Relaxed structures: MgCdZn2O4

In MgCdZn2O4, a fraction x of the Cd atoms was replaced by Sn. Every composition used one cell of 16 atoms with 2 of these sites, and the atoms and the lattice relaxed.

MgCdZn2O4 (P1), relaxed in PBE+D3 (SIESTA):
16
Lattice="5.5707 1.6737 -0.0117 0.0009 6.6918 -0.001 -1.025 -3.3469 5.7027" pbc="T T T"
Mg 0.043 -0.002 0.066
Mg 0.043 3.344 0.065
O 0.554 1.671 1.082
O 0.554 5.017 1.081
Zn 2.53 1.673 1.42
Zn 2.53 5.019 1.419
O 3.084 0.001 2.351
O 3.084 3.346 2.35
Zn 5.033 3.346 2.782
Zn 5.033 6.692 2.782
O -0.204 0 3.894
O -0.204 3.345 3.894
Cd 1.987 0.001 4.245
Cd 1.987 3.347 4.245
O 2.63 -1.672 5.502
O 2.631 1.674 5.502

Mg2CdSnZn4O8 (P1), relaxed in PBE+D3 (SIESTA):
16
Lattice="5.654 1.6557 -0.0629 -0.0111 6.658 -0.0934 -1.0639 -3.4074 5.7694" pbc="T T T"
Mg 5.605 4.98 0.001
Mg 0.101 0.015 0.104
O 0.543 4.992 1.023
O 0.573 1.698 1.111
Zn 2.525 4.94 1.297
Zn 2.58 1.664 1.392
O 3.224 -0.025 2.252
O 3.131 3.342 2.3
Zn 5.08 3.348 2.752
Zn -0.504 -1.648 2.862
O -0.197 3.35 3.909
O -0.366 0.058 3.974
Sn 1.942 -0.273 4.115
Cd 2.017 3.215 4.196
O 2.554 1.396 5.367
O 2.719 -1.743 5.568

MgSnZn2O4 (P1), relaxed in PBEsol (VASP):
16
Lattice="5.6132 1.5746 0.053 -0.0765 6.5502 -0.3045 -0.8569 -3.5208 5.8233" pbc="T T T"
Mg 0.011 6.532 -0.238
Mg 0.049 3.257 -0.086
O 0.581 4.93 0.864
O 0.619 1.655 1.016
Zn 2.528 4.802 1.239
Zn 2.567 1.527 1.391
O 3.136 3.227 2.314
O 3.174 -0.048 2.466
Zn 5.108 3.277 2.743
Zn 5.146 0.001 2.896
O -0.265 3.404 3.7
O -0.227 0.129 3.852
Sn 2.004 2.82 4.104
Sn 2.043 -0.455 4.256
O 2.89 0.981 5.546
O 2.928 -2.294 5.699

MgSnZn2O4 (P1), relaxed in PBE+D3 (SIESTA):
16
Lattice="5.6766 1.6078 0.0448 -0.0491 6.5893 -0.3113 -0.8898 -3.5464 5.941" pbc="T T T"
Mg 0.044 3.298 -0.072
Mg 0.069 0.003 0.084
O 0.602 4.981 0.896
O 0.627 1.686 1.052
Zn 2.577 4.836 1.251
Zn 2.602 1.542 1.407
O 3.207 3.252 2.318
O 3.232 -0.043 2.474
Zn 5.173 3.336 2.807
Zn 5.197 0.041 2.963
O -0.269 3.435 3.81
O -0.245 0.14 3.965
Sn 2.047 2.78 4.157
Sn 2.071 -0.515 4.313
O 2.893 1.005 5.634
O 2.918 -2.29 5.789
